Relaxed structures: Ba3Fe2InO9

In Ba3Fe2InO9, one Fe atom in 4 was replaced by Mn or Ga. All runs used one cell of 30 atoms, in which the atoms and the lattice relaxed.

Ba3Fe2InO9 (P-3m1), spin-polarized, relaxed in HSE06:
{"group": "P-3m1", "cell": {"a": 5.668, "c": 6.962}, "sites": [["Ba", "1a", 0, 0, 0], ["Ba", "2d", "1/3", "2/3", 0.3255], ["Fe", "2d", "1/3", "2/3", 0.834], ["In", "1b", 0, 0, 0.5], ["O", "3e", 0, 0.5, 0], ["O", "6i", 0.1763, 0.3526, 0.6815]]}

Mn substituting for Fe in Ba3Fe2InO9 (P-3m1), 1 in 4, spin-polarized, relaxed in r2SCAN:
30
Lattice="5.6567 0 0 -2.8283 4.8988 0 0 0 13.9153" pbc="T T T"
Ba 0 0 0
O 2.828 0.015 0.008
O 1.428 2.442 0.008
O 4.229 2.442 0.008
Fe 2.828 1.633 1.142
O 1.501 0.867 2.211
O 4.156 0.867 2.211
O 2.828 3.166 2.211
Ba 0 3.266 2.255
In 0 0 3.479
Ba 2.828 1.633 4.697
O 0 1.73 4.752
O -1.33 4.034 4.752
O 1.33 4.034 4.752
Mn 0 3.266 5.757
Ba 0 0 6.972
O 2.828 0.046 6.994
O 1.454 2.427 6.994
O 4.203 2.427 6.994
Fe 2.828 1.633 8.07
O 1.513 0.873 9.176
O 4.144 0.873 9.176
O 2.828 3.152 9.176
Ba 0 3.266 9.205
In 0 0 10.416
Ba 2.828 1.633 11.629
O 0 1.726 11.703
O -1.333 4.036 11.703
O 1.333 4.036 11.703
Fe 0 3.266 12.746

Mn substituting for Fe in Ba3Fe2InO9 (P-3m1), 1 in 4, spin-polarized, relaxed in PBEsol:
30
Lattice="5.6148 0 0 -2.8074 4.8626 0 0 0 13.8281" pbc="T T T"
O 2.807 0.008 0.003
O 1.41 2.427 0.003
O 4.204 2.427 0.003
Fe 2.807 1.621 1.129
O 1.492 0.861 2.186
O 4.123 0.861 2.186
O 2.807 3.14 2.186
Ba 0 3.242 2.236
In 0 0 3.458
Ba 2.807 1.621 4.675
O 0 1.714 4.727
O -1.323 4.005 4.727
O 1.323 4.005 4.727
Mn 0 3.242 5.726
Ba 0 0 6.931
O 2.807 0.036 6.948
O 1.435 2.413 6.948
O 4.18 2.413 6.948
Fe 2.807 1.621 8.014
O 1.502 0.867 9.117
O 4.113 0.867 9.117
O 2.807 3.128 9.117
Ba 0 3.242 9.141
In 0 0 10.352
Ba 2.807 1.621 11.557
O 0 1.718 11.642
O -1.319 4.003 11.642
O 1.319 4.003 11.642
Fe 0 3.242 12.676
Ba 0 0 13.826

Mn substituting for Fe in Ba3Fe2InO9 (P-3m1), 1 in 4, spin-polarized, relaxed in r2SCAN+rVV10:
30
Lattice="5.636 0 0 -2.818 4.8809 0 0 0 13.8587" pbc="T T T"
Ba 0 0 -0.001
O 2.818 0.012 0.006
O 1.42 2.434 0.006
O 4.216 2.434 0.006
Fe 2.818 1.627 1.137
O 1.495 0.863 2.2
O 4.141 0.863 2.2
O 2.818 3.155 2.2
Ba 0 3.254 2.255
In 0 0 3.468
Ba 2.818 1.627 4.674
O 0 1.723 4.731
O -1.326 4.019 4.731
O 1.326 4.019 4.731
Mn 0 3.254 5.741
Ba 0 0 6.941
O 2.818 0.041 6.963
O 1.445 2.42 6.963
O 4.191 2.42 6.963
Fe 2.818 1.627 8.037
O 1.508 0.87 9.139
O 4.128 0.87 9.139
O 2.818 3.14 9.139
Ba 0 3.254 9.172
In 0 0 10.375
Ba 2.818 1.627 11.578
O 0 1.72 11.656
O -1.329 4.021 11.656
O 1.329 4.021 11.656
Fe 0 3.254 12.701

Mn substituting for Fe in Ba3Fe2InO9 (P-3m1), 1 in 4, spin-polarized, relaxed in HSE06:
30
Lattice="5.6522 0 0 -2.8261 4.895 0 0 0 13.9102" pbc="T T T"
Ba 0 0 0.003
O 2.826 0.028 0.018
O 1.437 2.433 0.018
O 4.215 2.433 0.018
Fe 2.826 1.632 1.15
O 1.498 0.865 2.216
O 4.155 0.865 2.216
O 2.826 3.166 2.216
Ba 0 3.263 2.256
In 0 0 3.481
Ba 2.826 1.632 4.704
O 0 1.734 4.754
O -1.325 4.028 4.754
O 1.325 4.028 4.754
Mn 0 3.263 5.746
Ba 0 0 6.967
O 2.826 0.051 6.99
O 1.457 2.422 6.99
O 4.195 2.422 6.99
Fe 2.826 1.632 8.063
O 1.514 0.874 9.166
O 4.138 0.874 9.166
O 2.826 3.146 9.166
Ba 0 3.263 9.186
In 0 0 10.405
Ba 2.826 1.632 11.624
O 0 1.715 11.693
O -1.341 4.037 11.693
O 1.341 4.037 11.693
Fe 0 3.263 12.738

Mn substituting for Fe in Ba3Fe2InO9 (P-3m1), 1 in 4, spin-polarized, relaxed in HISS:
30
Lattice="5.6358 0 0 -2.8179 4.8807 0 0 0 13.8416" pbc="T T T"
Ba 0 0 0
O 2.818 0.014 0.008
O 1.421 2.433 0.008
O 4.215 2.433 0.008
Fe 2.818 1.627 1.157
O 1.488 0.859 2.208
O 4.148 0.859 2.208
O 2.818 3.163 2.208
Ba 0 3.254 2.26
In 0 0 3.469
Ba 2.818 1.627 4.674
O 0 1.732 4.73
O -1.318 4.015 4.73
O 1.318 4.015 4.73
Mn 0 3.254 5.723
Ba 0 0 6.93
O 2.818 0.052 6.959
O 1.454 2.414 6.959
O 4.182 2.414 6.959
Fe 2.818 1.627 8.026
O 1.511 0.872 9.123
O 4.125 0.872 9.123
O 2.818 3.136 9.123
Ba 0 3.254 9.152
In 0 0 10.359
Ba 2.818 1.627 11.556
O 0 1.71 11.628
O -1.337 4.026 11.628
O 1.337 4.026 11.628
Fe 0 3.254 12.668

Ga substituting for Fe in Ba3Fe2InO9 (P-3m1), 1 in 4, spin-polarized, relaxed in r2SCAN:
30
Lattice="5.6791 0 0 -2.8396 4.9183 0 0 0 13.9365" pbc="T T T"
Fe 2.84 1.639 1.15
O 1.521 0.878 2.162
O 4.158 0.878 2.162
O 2.84 3.162 2.162
Ba 0 3.279 2.284
In 0 0 3.503
Ba 2.84 1.639 4.713
O 0 1.692 4.716
O -1.374 4.072 4.716
O 1.374 4.072 4.716
Ga 0 3.279 5.748
Ba 0 0 6.965
O 2.84 0.09 7.054
O 1.498 2.414 7.054
O 4.181 2.414 7.054
Fe 2.84 1.639 8.103
O 1.516 0.876 9.23
O 4.163 0.876 9.23
O 2.84 3.167 9.23
Ba 0 3.279 9.235
In 0 0 10.43
Ba 2.84 1.639 11.641
O 0 1.748 11.735
O -1.326 4.044 11.735
O 1.326 4.044 11.735
Fe 0 3.279 12.776
Ba 0 0 13.922
O -1.413 2.463 13.919
O 1.413 2.463 13.919
O 0 4.911 13.919

Ga substituting for Fe in Ba3Fe2InO9 (P-3m1), 1 in 4, spin-polarized, relaxed in PBEsol:
30
Lattice="5.638 0 0 -2.819 4.8826 0 0 0 13.8399" pbc="T T T"
Fe 2.819 1.628 1.135
O 1.512 0.873 2.131
O 4.126 0.873 2.131
O 2.819 3.137 2.131
Ba 0 3.255 2.281
In 0 0 3.474
Ba 2.819 1.628 4.696
O 0 1.681 4.677
O -1.363 4.042 4.677
O 1.363 4.042 4.677
Ga 0 3.255 5.741
Ba 0 0 6.916
O 2.819 0.082 7.004
O 1.48 2.4 7.004
O 4.158 2.4 7.004
Fe 2.819 1.628 8.043
O 1.507 0.87 9.17
O 4.131 0.87 9.17
O 2.819 3.142 9.17
Ba 0 3.255 9.165
In 0 0 10.357
Ba 2.819 1.628 11.553
O 0 1.739 11.665
O -1.313 4.013 11.665
O 1.313 4.013 11.665
Fe 0 3.255 12.696
Ba 0 0 13.821
O -1.401 2.446 13.819
O 1.401 2.446 13.819
O 0 4.873 13.819

Ga substituting for Fe in Ba3Fe2InO9 (P-3m1), 1 in 4, spin-polarized, relaxed in r2SCAN+rVV10:
30
Lattice="5.6555 0 0 -2.8278 4.8978 0 0 0 13.8799" pbc="T T T"
Fe 2.828 1.633 1.14
O 1.514 0.874 2.153
O 4.142 0.874 2.153
O 2.828 3.15 2.153
Ba 0 3.265 2.285
In 0 0 3.485
Ba 2.828 1.633 4.692
O 0 1.687 4.695
O -1.367 4.054 4.695
O 1.367 4.054 4.695
Ga 0 3.265 5.748
Ba 0 0 6.937
O 2.828 0.083 7.021
O 1.486 2.407 7.021
O 4.169 2.407 7.021
Fe 2.828 1.633 8.068
O 1.51 0.872 9.192
O 4.145 0.872 9.192
O 2.828 3.154 9.192
Ba 0 3.265 9.2
In 0 0 10.388
Ba 2.828 1.633 11.589
O 0 1.74 11.688
O -1.321 4.028 11.688
O 1.321 4.028 11.688
Fe 0 3.265 12.73
Ba 0 0 13.866
O -1.408 2.452 13.863
O 1.408 2.452 13.863
O 0 4.891 13.863

Ga substituting for Fe in Ba3Fe2InO9 (P-3m1), 1 in 4, spin-polarized, relaxed in HSE06:
30
Lattice="5.679 0 0 -2.8395 4.9182 0 0 0 13.9188" pbc="T T T"
Fe 2.84 1.639 1.144
O 1.527 0.882 2.147
O 4.152 0.882 2.147
O 2.84 3.154 2.147
Ba 0 3.279 2.282
In 0 0 3.518
Ba 2.84 1.639 4.736
O 0 1.687 4.701
O -1.379 4.075 4.701
O 1.379 4.075 4.701
Ga 0 3.279 5.691
Ba 0 0 6.958
O 2.84 0.104 7.06
O 1.51 2.407 7.06
O 4.169 2.407 7.06
Fe 2.84 1.639 8.094
O 1.516 0.875 9.236
O 4.163 0.875 9.236
O 2.84 3.168 9.236
Ba 0 3.279 9.197
In 0 0 10.395
Ba 2.84 1.639 11.608
O 0 1.756 11.733
O -1.319 4.04 11.733
O 1.319 4.04 11.733
Fe 0 3.279 12.756
Ba 0 0 13.902
O -1.413 2.463 13.902
O 1.413 2.463 13.902
O 0 4.91 13.902

Ga substituting for Fe in Ba3Fe2InO9 (P-3m1), 1 in 4, spin-polarized, relaxed in HISS:
30
Lattice="5.6577 0 0 -2.8288 4.8997 0 0 0 13.8722" pbc="T T T"
Fe 2.829 1.633 1.133
O 1.522 0.879 2.144
O 4.136 0.879 2.144
O 2.829 3.143 2.144
Ba 0 3.266 2.278
In 0 0 3.51
Ba 2.829 1.633 4.715
O 0 1.68 4.683
O -1.374 4.06 4.683
O 1.374 4.06 4.683
Ga 0 3.266 5.649
Ba 0 0 6.936
O 2.829 0.108 7.039
O 1.508 2.396 7.039
O 4.15 2.396 7.039
Fe 2.829 1.633 8.071
O 1.508 0.87 9.209
O 4.15 0.87 9.209
O 2.829 3.159 9.209
Ba 0 3.266 9.168
In 0 0 10.355
Ba 2.829 1.633 11.562
O 0 1.749 11.693
O -1.314 4.025 11.693
O 1.314 4.025 11.693
Fe 0 3.266 12.716
Ba 0 0 13.857
O -1.409 2.453 13.857
O 1.409 2.453 13.857
O 0 4.893 13.857
